Relaxed structures: In4GaAs5

In In4GaAs5, one In atom in 12 (site 4 of 4) was replaced by Cd, Sn or Hg. All runs used one cell of 30 atoms, in which the atoms and the lattice relaxed.

Cd substituting for In (site 4 of 4) in In4GaAs5 (Cm), 1 in 12, relaxed in r2SCAN (VASP):
30
Lattice="-0.0034 7.3798 -0.0003 6.3894 -3.6929 -0.0003 -2.1275 -1.2283 -17.3696" pbc="T T T"
In 2.132 -1.216 -14.83
In -0.009 2.455 -14.83
In 4.271 2.452 -14.831
As 4.252 -2.466 -13.894
As 2.13 1.24 -13.891
As 0.008 4.916 -13.891
In 4.26 -2.462 -11.264
In 2.13 1.232 -11.259
In 0.001 4.92 -11.259
As -0.001 0.001 -10.344
As 4.259 -0.003 -10.345
As 2.129 3.69 -10.339
In -0.004 0.003 -7.703
In 4.259 -0.007 -7.703
In 2.133 3.692 -7.699
As 2.124 -1.227 -6.801
As 0.004 2.463 -6.8
As 4.258 2.451 -6.801
Ga 2.145 -1.239 -4.332
Ga -0.018 2.45 -4.331
Ga 4.258 2.475 -4.332
As 4.258 -2.463 -3.638
As 2.128 1.229 -3.617
As -0.003 4.919 -3.617
Cd 4.261 -2.461 -1.001
In 2.129 1.229 -0.948
In -0.002 4.92 -0.948
As -0.009 0.004 -0.074
As 4.257 -0.012 -0.074
As 2.134 3.693 -0.074

Cd substituting for In (site 4 of 4) in In4GaAs5 (Cm), 1 in 12, relaxed in PBEsol (VASP):
30
Lattice="-0.0046 7.3651 -0.002 6.376 -3.6865 -0.002 -2.1157 -1.2215 -17.2916" pbc="T T T"
In 2.133 -1.21 -14.77
In 4.268 2.449 -14.772
In -0.005 2.453 -14.77
As 4.248 -2.459 -13.84
As 2.131 1.241 -13.837
As 0.013 4.909 -13.837
In 4.255 -2.455 -11.216
In 2.129 1.231 -11.212
In 0.003 4.912 -11.212
As 0.003 0.003 -10.301
As 4.253 -0.001 -10.303
As 2.127 3.684 -10.299
In -0.001 0.005 -7.667
In 4.253 -0.006 -7.669
In 2.131 3.686 -7.666
As 2.123 -1.224 -6.768
As 4.251 2.448 -6.77
As 0.006 2.459 -6.768
Ga 2.141 -1.235 -4.298
Ga -0.013 2.448 -4.298
Ga 4.25 2.469 -4.3
As 4.252 -2.457 -3.616
As 2.125 1.227 -3.6
As -0.001 4.911 -3.6
Cd 4.252 -2.457 -0.999
In 2.124 1.227 -0.94
In -0.002 4.91 -0.94
As 6.358 -3.678 -0.086
As 4.248 -0.023 -0.086
As 2.139 3.691 -0.086

Sn substituting for In (site 4 of 4) in In4GaAs5 (Cm), 1 in 12, relaxed in r2SCAN (VASP):
30
Lattice="0.0164 7.4065 -0.0076 6.4225 -3.689 -0.0076 -2.1154 -1.2213 -17.4452" pbc="T T T"
In 2.158 -1.234 -14.836
In 0.03 2.483 -14.833
In 4.298 2.496 -14.844
As 2.169 1.242 -13.957
As 0.025 4.956 -13.957
As 4.31 -2.443 -13.95
In 4.297 -2.45 -11.293
In 2.161 1.246 -11.299
In 0.024 4.947 -11.299
As 0.022 0.011 -10.388
As 4.308 0.023 -10.395
As 2.171 3.719 -10.4
In 2.16 3.713 -7.751
In 0.019 0.005 -7.74
In 4.301 0.024 -7.748
As 2.167 -1.223 -6.837
As 0.019 2.477 -6.839
As 4.312 2.497 -6.845
Ga 2.138 -1.211 -4.377
Ga 0.041 2.49 -4.379
Ga 4.308 2.466 -4.385
As 4.303 -2.447 -3.664
As 2.165 1.249 -3.674
As 0.029 4.948 -3.674
Sn 4.271 -2.465 -1.003
In 2.14 1.236 -1.042
In 0.005 4.934 -1.042
As 0 0.001 -0.06
As 4.287 0.009 -0.068
As 2.145 3.704 -0.063

Sn substituting for In (site 4 of 4) in In4GaAs5 (Cm), 1 in 12, relaxed in PBEsol (VASP):
30
Lattice="0.0152 7.3839 -0.0074 6.4022 -3.6788 -0.0074 -2.109 -1.2176 -17.3908" pbc="T T T"
In 2.154 -1.232 -14.789
In 0.033 2.478 -14.785
In 4.284 2.49 -14.796
As 4.3 -2.434 -13.905
As 2.163 1.237 -13.912
As 0.024 4.942 -13.912
In 4.284 -2.444 -11.258
In 2.153 1.242 -11.266
In 0.023 4.931 -11.266
As 0.022 0.01 -10.356
As 4.293 0.023 -10.363
As 2.162 3.706 -10.368
In 0.017 0.002 -7.718
In 4.284 0.023 -7.725
In 2.149 3.699 -7.729
As 2.158 -1.221 -6.817
As 0.015 2.467 -6.821
As 4.295 2.488 -6.824
Ga 2.132 -1.21 -4.36
Ga 0.038 2.48 -4.364
Ga 4.291 2.46 -4.367
As 4.288 -2.441 -3.658
As 2.156 1.243 -3.665
As 0.026 4.933 -3.665
Sn 4.261 -2.456 -0.998
In 2.133 1.233 -1.04
In 0.005 4.919 -1.04
As 0.006 -0.004 -0.055
As 4.273 0.016 -0.063
As 2.136 3.692 -0.058

Hg substituting for In (site 4 of 4) in In4GaAs5 (Cm), 1 in 12, relaxed in r2SCAN (VASP):
30
Lattice="-0.0037 7.3824 -0.0013 6.3915 -3.6944 -0.0013 -2.1242 -1.2264 -17.3772" pbc="T T T"
In 2.135 -1.219 -14.83
In -0.003 2.46 -14.83
In 4.272 2.456 -14.831
As 4.258 -2.464 -13.898
As 2.134 1.24 -13.895
As 0.009 4.92 -13.895
In 4.263 -2.462 -11.265
In 2.133 1.233 -11.261
In 0.002 4.923 -11.261
As 0.002 0.002 -10.347
As 4.262 -0.002 -10.348
As 2.131 3.692 -10.344
In -0.002 0.004 -7.706
In 4.262 -0.005 -7.708
In 2.135 3.694 -7.704
As 2.128 -1.227 -6.803
As 0.005 2.464 -6.803
As 4.261 2.454 -6.804
Ga 2.141 -1.236 -4.334
Ga -0.012 2.454 -4.335
Ga 4.26 2.47 -4.335
As 4.261 -2.463 -3.654
As 2.13 1.23 -3.622
As -0.001 4.921 -3.622
Hg 4.263 -2.462 -1.03
In 2.13 1.23 -0.959
In -0.001 4.921 -0.959
As 6.381 -3.69 -0.071
As 4.259 -0.014 -0.071
As 2.138 3.696 -0.072

Hg substituting for In (site 4 of 4) in In4GaAs5 (Cm), 1 in 12, relaxed in PBEsol (VASP):
30
Lattice="-0.0046 7.3647 -0.0017 6.3757 -3.6863 -0.0017 -2.1169 -1.2222 -17.3099" pbc="T T T"
In 2.132 -1.213 -14.777
In -0.003 2.454 -14.777
In 4.264 2.45 -14.778
As 4.248 -2.459 -13.85
As 2.13 1.239 -13.847
As 0.011 4.908 -13.847
In 4.253 -2.456 -11.225
In 2.128 1.23 -11.221
In 0.002 4.912 -11.221
As 0.002 0.002 -10.311
As 4.252 -0.002 -10.313
As 2.126 3.683 -10.309
In -0.001 0.004 -7.678
In 4.252 -0.005 -7.68
In 2.129 3.685 -7.676
As 2.123 -1.225 -6.777
As 4.25 2.449 -6.778
As 0.005 2.458 -6.777
Ga 2.137 -1.233 -4.308
Ga -0.01 2.45 -4.308
Ga 4.249 2.464 -4.31
As 4.251 -2.457 -3.625
As 2.125 1.227 -3.604
As -0.002 4.91 -3.604
Hg 4.253 -2.456 -1.014
In 2.124 1.227 -0.949
In -0.002 4.91 -0.949
As 6.358 -3.678 -0.079
As 4.248 -0.023 -0.079
As 2.139 3.691 -0.08
